Relaxed structures: YScSb2

Films of YScSb2 were cut with (001), (010) or (100) faces. Each has the bulk's composition, and bare surfaces. Indices refer to the conventional cell of the ordered crystal (Pmmn). On the cubic axes of the simpler crystal in which Sc and Y aren't told apart, (001) is of the type {110}, (010) is of the type {100} and (100) is of the type {110}. The in-plane lattice was held at the bulk's, and all atoms relaxed.

YScSb2 (Pmmn), relaxed in PBEsol:
{"group": "Pmmn", "origin": 2, "cell": {"a": 4.213, "b": 5.984, "c": 8.423}, "sites": [["Sb", "2b", 0.25, 0.75, 0.3867], ["Sb", "2b", 0.25, 0.75, 0.8644], ["Sc", "2a", 0.25, 0.25, 0.3756], ["Y", "2a", 0.25, 0.25, 0.8731]]}

YScSb2 (Pmmn), relaxed in r2SCAN+rVV10:
{"group": "Pmmn", "origin": 2, "cell": {"a": 4.255, "b": 6.047, "c": 8.509}, "sites": [["Sb", "2b", 0.25, 0.75, 0.3867], ["Sb", "2b", 0.25, 0.75, 0.8646], ["Sc", "2a", 0.25, 0.25, 0.3759], ["Y", "2a", 0.25, 0.25, 0.8728]]}

The (001) surface of YScSb2 (Pmmn), 8.4 Å film, relaxed in r2SCAN:
8
Lattice="4.2707 0 0 0 6.073 0 0 0 19.2849" pbc="T T F"
Sb 0 3.036 6.335
Y 0 0 6.759
Sc 2.135 3.036 8.365
Sb 2.135 0 8.782
Sb 0 3.036 10.502
Sc 0 0 10.92
Y 2.135 3.036 12.526
Sb 2.135 0 12.95

The (001) surface of YScSb2 (Pmmn), 8.4 Å film, relaxed in PBEsol:
8
Lattice="4.2134 0 0 0 5.9842 0 0 0 19.2849" pbc="T T F"
Sb 0 2.992 6.357
Y 0 0 6.795
Sc 2.107 2.992 8.386
Sb 2.107 0 8.819
Sb 0 2.992 10.466
Sc 0 0 10.899
Y 2.107 2.992 12.49
Sb 2.107 0 12.928

The (001) surface of YScSb2 (Pmmn), 8.4 Å film, relaxed in r2SCAN+rVV10:
8
Lattice="4.2542 0 0 0 6.0474 0 0 0 19.2849" pbc="T T F"
Sb 0 3.024 6.339
Y 0 0 6.76
Sc 2.127 3.024 8.373
Sb 2.127 0 8.788
Sb 0 3.024 10.497
Sc 0 0 10.912
Y 2.127 3.024 12.525
Sb 2.127 0 12.946

The (010) surface of YScSb2 (Pmmn), 12.0 Å film, relaxed in r2SCAN:
16
Lattice="8.5445 0 0 0 4.2707 0 0 0 21.977" pbc="T T F"
Sb 7.371 0 6.28
Sb 3.301 0 6.391
Y 1.068 2.135 6.502
Sc 5.334 2.135 6.684
Sc 3.206 0 9.419
Y 7.468 0 9.413
Sb 1.154 2.135 9.494
Sb 5.249 2.135 9.561
Sb 3.295 0 12.416
Sb 7.391 0 12.483
Y 1.076 2.135 12.564
Sc 5.339 2.135 12.558
Sc 3.21 0 15.293
Y 7.477 0 15.475
Sb 5.243 2.135 15.586
Sb 1.173 2.135 15.698

The (010) surface of YScSb2 (Pmmn), 12.0 Å film, relaxed in PBEsol:
16
Lattice="8.4228 0 0 0 4.2134 0 0 0 21.977" pbc="T T F"
Sb 7.262 0 6.326
Sb 3.255 0 6.438
Y 1.05 2.107 6.562
Sc 5.259 2.107 6.751
Sc 3.158 0 9.439
Y 7.365 0 9.432
Sb 1.14 2.107 9.52
Sb 5.173 2.107 9.596
Sb 3.249 0 12.381
Sb 7.283 0 12.457
Y 1.058 2.107 12.545
Sc 5.265 2.107 12.538
Sc 3.164 0 15.226
Y 7.373 0 15.415
Sb 5.167 2.107 15.539
Sb 1.161 2.107 15.651

The (010) surface of YScSb2 (Pmmn), 12.0 Å film, relaxed in r2SCAN+rVV10:
16
Lattice="8.5099 0 0 0 4.2542 0 0 0 21.977" pbc="T T F"
Sb 7.341 0 6.293
Sb 3.288 0 6.405
Y 1.063 2.127 6.512
Sc 5.313 2.127 6.696
Sc 3.192 0 9.426
Y 7.439 0 9.419
Sb 1.149 2.127 9.499
Sb 5.228 2.127 9.568
Sb 3.282 0 12.409
Sb 7.361 0 12.478
Y 1.071 2.127 12.558
Sc 5.318 2.127 12.551
Sc 3.197 0 15.281
Y 7.447 0 15.465
Sb 5.221 2.127 15.572
Sb 1.169 2.127 15.684

The (100) surface of YScSb2 (Pmmn), 8.4 Å film, relaxed in r2SCAN:
16
Lattice="6.073 0 0 0 8.5445 0 0 0 19.3205" pbc="T T F"
Sb 0 1.152 6.266
Sb 0 5.252 6.308
Y 3.036 1.107 6.676
Sc 3.036 5.316 6.799
Sc 0 3.201 8.383
Y 0 7.48 8.392
Sb 3.036 3.273 8.694
Sb 3.036 7.419 8.667
Sb 0 5.272 10.626
Sb 0 1.126 10.653
Y 3.036 1.065 10.928
Sc 3.036 5.344 10.937
Sc 0 3.228 12.521
Y 0 7.437 12.645
Sb 3.036 3.293 13.012
Sb 3.036 7.393 13.055

The (100) surface of YScSb2 (Pmmn), 8.4 Å film, relaxed in PBEsol:
16
Lattice="5.9842 0 0 0 8.4228 0 0 0 19.3205" pbc="T T F"
Sb 0 1.147 6.283
Sb 0 5.167 6.332
Y 2.992 1.093 6.721
Sc 2.992 5.237 6.821
Sc 0 3.148 8.427
Y 0 7.379 8.417
Sb 2.992 3.228 8.733
Sb 2.992 7.308 8.698
Sb 0 1.114 10.623
Sb 0 5.194 10.587
Y 2.992 1.044 10.904
Sc 2.992 5.275 10.893
Sc 0 3.186 12.5
Y 0 7.33 12.599
Sb 2.992 3.255 12.988
Sb 2.992 7.276 13.037

The (100) surface of YScSb2 (Pmmn), 8.4 Å film, relaxed in r2SCAN+rVV10:
16
Lattice="6.0474 0 0 0 8.5099 0 0 0 19.3205" pbc="T T F"
Sb 0 1.147 6.271
Sb 0 5.228 6.313
Y 3.024 1.103 6.679
Sc 3.024 5.295 6.797
Sc 0 3.186 8.397
Y 0 7.449 8.4
Sb 3.024 3.26 8.701
Sb 3.024 7.388 8.674
Sb 0 1.122 10.647
Sb 0 5.249 10.62
Y 3.024 1.061 10.92
Sc 3.024 5.323 10.924
Sc 0 3.215 12.523
Y 0 7.407 12.642
Sb 3.024 3.282 13.008
Sb 3.024 7.362 13.05
